Relaxed structures: Pb2ZrSnO6

Biaxial strain was applied to Pb2ZrSnO6 in the (110) plane. Positive strain is tensile. The atoms and the rest of the lattice relaxed, so that the only stress is the imposed one.

Pb2ZrSnO6 (P4mm), -1% biaxial strain in the (110) plane, relaxed in PBEsol (VASP):
{"group": "Cmm2", "cell": {"a": 5.769, "b": 5.874, "c": 8.211}, "sites": [["O", "2b", 0, 0.5, 0.0146], ["O", "2b", 0, 0.5, 0.5206], ["O", "4c", 0.25, 0.25, 0.2476], ["O", "4c", 0.25, 0.25, 0.7442], ["Pb", "2a", 0, 0, 0.0582], ["Pb", "2a", 0, 0, 0.562], ["Sn", "2b", 0, 0.5, 0.7738], ["Zr", "2b", 0, 0.5, 0.2773]]}

Pb2ZrSnO6 (P4mm), -0.5% biaxial strain in the (110) plane, relaxed in PBEsol (VASP):
{"group": "Cmm2", "cell": {"a": 5.799, "b": 5.851, "c": 8.252}, "sites": [["O", "2b", 0, 0.5, 0.0143], ["O", "2b", 0, 0.5, 0.5203], ["O", "4c", 0.25, 0.25, 0.2474], ["O", "4c", 0.25, 0.25, 0.7436], ["Pb", "2a", 0, 0, 0.0591], ["Pb", "2a", 0, 0, 0.5627], ["Sn", "2b", 0, 0.5, 0.7741], ["Zr", "2b", 0, 0.5, 0.2778]]}

Pb2ZrSnO6 (P4mm), +0.5% biaxial strain in the (110) plane, relaxed in PBEsol (VASP):
{"group": "Cmm2", "cell": {"a": 5.805, "b": 5.857, "c": 8.335}, "sites": [["O", "2b", 0, 0.5, 0.4803], ["O", "2b", 0, 0.5, 0.9864], ["O", "4c", 0.25, 0.25, 0.2577], ["O", "4c", 0.25, 0.25, 0.753], ["Pb", "2a", 0, 0, 0.436], ["Pb", "2a", 0, 0, 0.9392], ["Sn", "2b", 0, 0.5, 0.2255], ["Zr", "2b", 0, 0.5, 0.721]]}

Pb2ZrSnO6 (P4mm), +1% biaxial strain in the (110) plane, relaxed in PBEsol (VASP):
{"group": "Cmm2", "cell": {"a": 5.782, "b": 5.886, "c": 8.377}, "sites": [["O", "2b", 0, 0.5, 0.4806], ["O", "2b", 0, 0.5, 0.9868], ["O", "4c", 0.25, 0.25, 0.2584], ["O", "4c", 0.25, 0.25, 0.7531], ["Pb", "2a", 0, 0, 0.4354], ["Pb", "2a", 0, 0, 0.9383], ["Sn", "2b", 0, 0.5, 0.2253], ["Zr", "2b", 0, 0.5, 0.7203]]}

Pb2ZrSnO6 (P4mm), +1% biaxial strain in the (110) plane, other dimensions held, relaxed in PBEsol (VASP):
{"group": "Cmm2", "cell": {"a": 5.828, "b": 5.886, "c": 8.377}, "sites": [["O", "2b", 0, 0.5, 0.4811], ["O", "2b", 0, 0.5, 0.9871], ["O", "4c", 0.25, 0.25, 0.2586], ["O", "4c", 0.25, 0.25, 0.7529], ["Pb", "2a", 0, 0, 0.4345], ["Pb", "2a", 0, 0, 0.9372], ["Sn", "2b", 0, 0.5, 0.2258], ["Zr", "2b", 0, 0.5, 0.721]]}
